Relaxed structures: Cd4SSe2Te

The amount of As in strained Cd4SSe2Te was varied, by putting it in place of one Se atom (site 2 of 2) in cells of 32 and 16 atoms. In each cell the atoms and the lattice normal to the strained plane relaxed.

Cd4SSe2Te (Pm), under +2.25% of biaxial strain in the (010) plane ({11-20} on the underlying hexagonal axes), relaxed in PBEsol:
{"group": "Pm", "cell": {"a": 7.214, "b": 4.23, "c": 7.662, "beta": 90.12}, "sites": [["Cd", "1a", 0.4801, 0, 0.3319], ["Cd", "1a", 0.9962, 0, 0.6441], ["Cd", "1b", 0.5216, 0.5, 0.8346], ["Cd", "1b", 0.995, 0.5, 0.1882], ["S", "1a", 0.1235, 0, 0.3356], ["Se", "1a", 0.6285, 0, 0.6522], ["Se", "1b", 0.6242, 0.5, 0.1695], ["Te", "1b", 0.131, 0.5, 0.8438]]}

As substituting for Se (site 2 of 2) in Cd4SSe2Te (Pm), under +2.25% of biaxial strain in the (010) plane ({11-20} on the underlying hexagonal axes), 12.5% As, relaxed in PBEsol:
32
Lattice="-7.6476 -7.2138 0 -7.6767 7.2141 0 0.0145 -7.214 -8.366" pbc="T T T"
Se -10.322 -9.9 -8.351
Cd -5.125 -10.982 -8.281
Cd -10.384 -7.265 -8.34
Cd -8.811 -10.612 -6.274
As -6.341 -9.912 -6.274
Cd -6.163 -7.344 -6.274
Te -1.202 -6.258 -6.274
Te -8.811 -6.229 -6.274
Cd -8.943 -3.41 -6.274
Se -6.38 -2.697 -6.274
Cd -6.234 -0.033 -6.274
Cd -12.802 -3.768 -4.268
Cd -10.384 -7.265 -4.209
S -5.077 -6.289 -4.181
Cd -5.12 -3.735 -4.179
Se -10.333 -2.686 -4.151
Se -2.674 -2.686 -4.198
Cd -10.429 -0.054 -4.18
S -5.083 0.869 -4.174
Cd -6.195 -7.268 -2.106
Te -8.838 -6.26 -2.092
Cd -8.896 -3.432 -2.07
Se -14.014 -2.71 -2.113
Se -6.352 -2.71 -2.07
Cd -6.21 -0.054 -2.077
Te -8.853 0.954 -2.091
Cd -8.91 3.782 -2.113
Cd -2.767 -0.054 -0.003
S -12.745 0.87 -0.009
S -5.092 0.925 -0.002
Cd -5.135 3.479 -0.004
Se -10.348 4.528 -0.032

As substituting for Se (site 2 of 2) in Cd4SSe2Te (Pm), under +2.25% of biaxial strain in the (010) plane ({11-20} on the underlying hexagonal axes), 25% As, relaxed in PBEsol:
16
Lattice="0.0145 -7.214 -4.1366 -0.0145 7.214 -4.1366 7.6622 -0.0001 4.1366" pbc="T T T"
Cd 1.451 -0.054 -6.205
Cd 4.909 -0.067 -4.167
Cd 2.508 3.45 -4.216
Cd 2.523 -3.764 -4.057
S 2.592 0.903 -4.139
Cd 6.397 -3.386 -2.068
As 1.272 -2.67 -2.068
Cd 1.476 -0.107 -2.068
Te 6.469 0.941 -2.068
Cd 6.468 3.786 -2.068
Se 1.285 4.502 -2.068
Se 4.97 -2.689 0.029
Cd 4.909 -0.067 0.03
S 2.592 0.903 0.002
Se 4.955 4.525 -0.029
Te 6.506 1.006 2.068
